Crystal record: VPdAu (Pmmn)

This crystal was built from VPd2 (Immm) by making a 2 + 2 superlattice of Pd and Au (010) planes.

How was it computed?
We optimised the atoms and lattice with plane-wave PBEsol in Quantum ESPRESSO, keeping the symmetry. For comparison we relaxed it with the machine-learned potential SevenNet-l3i5 and r2SCAN (VASP).

Computing times, on virtual CPUs of a shared Intel Xeon server
Method | k-points | One run
PBEsol (Quantum ESPRESSO) | 11×4×4 | 4.9 min on 8 CPUs
r2SCAN (VASP) | 11×4×4 | not given
SevenNet-l3i5 | n/a | 1.6 s on 1 CPU
One run is the wall time to compute the 12-atom cell from scratch, at fixed geometry with those k-points, plus any analysis of its bands, orbitals and charges, which differs between methods.

The density of states is a broadened average over interpolated bands, and can be 20% or more from the value at the Fermi level itself.

Where are the atoms?
The crystal is orthorhombic (Pmmn). Its primitive cell in extended XYZ format, in Å:
12
Lattice="0 2.7754 0 0 0 7.6756 8.2566 0 0" pbc="T T T"
V 0 0 7.592
V 0 0 3.916
V 4.128 1.388 2.002
V 4.128 1.388 5.678
Au 2.775 0 7.646
Au 6.903 1.388 1.948
Au 5.482 0 7.646
Au 1.354 1.388 1.948
Pd 2.794 0 3.858
Pd 6.923 1.388 5.736
Pd 5.462 0 3.858
Pd 1.334 1.388 5.736

What does the calculation predict?
Property | PBEsol | SevenNet-l3i5 | r2SCAN
Formation energy (eV/atom) | −0.182 | −0.143 | −0.153
Volume per atom (Å³) | 14.66 | 15.46 | 15.00
Bulk modulus (GPa) | n/a | 182 | n/a
Density of states within 0.4 eV of E_F (states/eV per atom) | 0.84 | n/a | 0.80

It has no band gap in PBEsol, and the states at the Fermi level are mainly V d.

What is known of its stability?
At 0 K, SevenNet-l3i5 finds it unstable, with imaginary vibration in a supercell of 48 atoms (down to 31i cm⁻¹).